Relaxed structures: ScAg3Al2

One point defect at a time was put into ScAg3Al2: Al-on-Sc antisite; C interstitial. The perfect cell has 36 atoms. Its lattice was held, and the atoms relaxed.

ScAg3Al2 (P63/mmc), relaxed in r2SCAN:
{"group": "P6_3/mmc", "cell": {"a": 4.485, "c": 12.11}, "sites": [["Ag", "2a", 0, 0, 0], ["Ag", "4f", "1/3", "2/3", 0.127], ["Al", "4f", "1/3", "2/3", 0.6071], ["Sc", "2b", 0, 0, 0.25]]}

A neutral Al-on-Sc antisite in ScAg3Al2 (P63/mmc), 36-atom cell, relaxed in r2SCAN:
{"group": "P-62m", "cell": {"a": 7.767, "c": 12.11}, "sites": [["Ag", "2e", 0, 0, 0.2512], ["Ag", "4h", "1/3", "2/3", 0.254], ["Ag", "6i", 0, 0.3183, 0.3817], ["Ag", "6i", 0, 0.6677, 0.1238], ["Al", "1b", 0, 0, 0.5], ["Al", "6i", 0, 0.3348, 0.1484], ["Al", "6i", 0, 0.6544, 0.3584], ["Sc", "1a", 0, 0, 0], ["Sc", "2c", "1/3", "2/3", 0], ["Sc", "2d", "1/3", "2/3", 0.5]]}

A neutral Al-on-Sc antisite in ScAg3Al2 (P63/mmc), 36-atom cell, relaxed in PBEsol:
{"group": "P-62m", "cell": {"a": 7.719, "c": 11.994}, "sites": [["Ag", "2e", 0, 0, 0.2506], ["Ag", "4h", "1/3", "2/3", 0.253], ["Ag", "6i", 0, 0.3326, 0.1213], ["Ag", "6i", 0, 0.682, 0.3827], ["Al", "1b", 0, 0, 0.5], ["Al", "6i", 0, 0.3466, 0.3547], ["Al", "6i", 0, 0.6656, 0.1489], ["Sc", "1a", 0, 0, 0], ["Sc", "2c", "1/3", "2/3", 0], ["Sc", "2d", "1/3", "2/3", 0.5]]}

A neutral C interstitial in ScAg3Al2 (P63/mmc), 36-atom cell, relaxed in r2SCAN:
{"group": "P-62m", "cell": {"a": 7.767, "c": 12.11}, "sites": [["Ag", "2e", 0, 0, 0.3824], ["Ag", "4h", "1/3", "2/3", 0.3579], ["Ag", "6i", 0, 0.3484, 0.1482], ["Ag", "6i", 0, 0.6763, 0.2536], ["Al", "2e", 0, 0, 0.1633], ["Al", "4h", "1/3", "2/3", 0.1163], ["Al", "6i", 0, 0.3325, 0.378], ["C", "1a", 0, 0, 0], ["Sc", "3f", 0, 0.7131, 0], ["Sc", "3g", 0, 0.6561, 0.5]]}

A neutral C interstitial in ScAg3Al2 (P63/mmc), 36-atom cell, relaxed in PBEsol:
{"group": "Amm2", "cell": {"a": 11.994, "b": 13.37, "c": 7.719}, "sites": [["Ag", "4c", 0.116, 0, 0.0038], ["Ag", "4c", 0.2475, 0, 0.6763], ["Ag", "4c", 0.3615, 0, 0.3503], ["Ag", "8f", 0.133, 0.1667, 0.5038], ["Ag", "8f", 0.2475, 0.1638, 0.1676], ["Ag", "8f", 0.3613, 0.1732, 0.8305], ["Al", "4c", 0.13, 0, 0.3364], ["Al", "4c", 0.3343, 0, 0.0038], ["Al", "8f", 0.1299, 0.1663, 0.8376], ["Al", "8f", 0.3771, 0.1667, 0.5038], ["C", "2b", 0.5, 0, 0.0039], ["Sc", "2a", 0, 0, 0.6624], ["Sc", "2b", 0.5, 0, 0.7151], ["Sc", "4d", 0, 0.1707, 0.1745], ["Sc", "4e", 0.5, 0.1444, 0.1481]]}
